Relaxed structures: MoCr4

One point defect at a time was put into MoCr4: Cr vacancy; Mo vacancy. The perfect cell has 25 atoms. Its lattice was held, and the atoms relaxed.

A neutral Cr vacancy in MoCr4 (I4/m), 25-atom cell, relaxed in r2SCAN:
24
Lattice="0 6.4947 0 6.4947 0 0 3.2473 3.2473 -7.2695" pbc="T T T"
Cr 5.244 2.598 -5.806
Cr 7.754 3.884 -5.806
Cr 3.89 5.265 -5.798
Mo 6.484 6.443 -5.85
Cr 9.086 7.761 -5.809
Cr 7.133 1.97 -4.384
Mo 3.242 3.253 -4.358
Cr 5.854 4.502 -4.356
Cr 1.999 5.845 -4.384
Cr 4.516 7.15 -4.383
Cr 5.246 2.597 -2.886
Cr 7.764 3.903 -2.887
Cr 3.885 5.217 -2.885
Mo 6.489 6.5 -2.911
Cr 2.606 7.749 -2.913
Cr 7.137 2.018 -1.471
Cr 5.839 4.513 -1.46
Cr 1.996 5.845 -1.464
Cr 4.506 7.131 -1.463
Mo 3.236 3.196 -1.42
Mo 0.033 0.027 0
Cr 5.235 2.609 0
Cr 1.25 3.898 0
Cr 3.875 5.276 0

A neutral Cr vacancy in MoCr4 (I4/m), 25-atom cell, relaxed in PBEsol:
24
Lattice="0 6.4565 0 6.4565 0 0 3.2283 3.2283 -7.23" pbc="T T T"
Cr 5.212 2.587 -5.778
Cr 7.705 3.859 -5.78
Cr 3.867 5.23 -5.77
Mo 6.445 6.404 -5.817
Cr 9.034 7.716 -5.781
Cr 7.09 1.957 -4.362
Cr 1.987 5.812 -4.359
Cr 4.492 7.11 -4.36
Mo 3.223 3.235 -4.336
Cr 5.821 4.479 -4.328
Cr 5.215 2.584 -2.871
Cr 7.72 3.881 -2.87
Cr 3.862 5.185 -2.868
Mo 6.451 6.463 -2.894
Cr 2.592 7.707 -2.902
Cr 7.096 2.001 -1.46
Cr 1.984 5.815 -1.452
Cr 4.477 7.087 -1.45
Mo 3.217 3.175 -1.413
Cr 5.806 4.487 -1.449
Mo 0.03 0.027 0
Cr 5.203 2.593 0
Cr 1.247 3.876 0
Cr 3.851 5.237 0

A neutral Mo vacancy in MoCr4 (I4/m), 25-atom cell, relaxed in r2SCAN:
{"group": "I4/m", "cell": {"a": 6.495, "c": 14.539}, "sites": [["Cr", "8h", 0.1081, 0.6916, 0.5], ["Cr", "16i", 0.0977, 0.6934, 0.3006], ["Cr", "16i", 0.0992, 0.696, 0.0982], ["Mo", "4e", 0, 0, 0.1959], ["Mo", "4e", 0, 0, 0.399]]}

A neutral Mo vacancy in MoCr4 (I4/m), 25-atom cell, relaxed in PBEsol:
{"group": "I4/m", "cell": {"a": 6.457, "c": 14.46}, "sites": [["Cr", "8h", 0.1074, 0.6918, 0.5], ["Cr", "16i", 0.0975, 0.6936, 0.3007], ["Cr", "16i", 0.0991, 0.6969, 0.098], ["Mo", "4e", 0, 0, 0.1962], ["Mo", "4e", 0, 0, 0.3993]]}
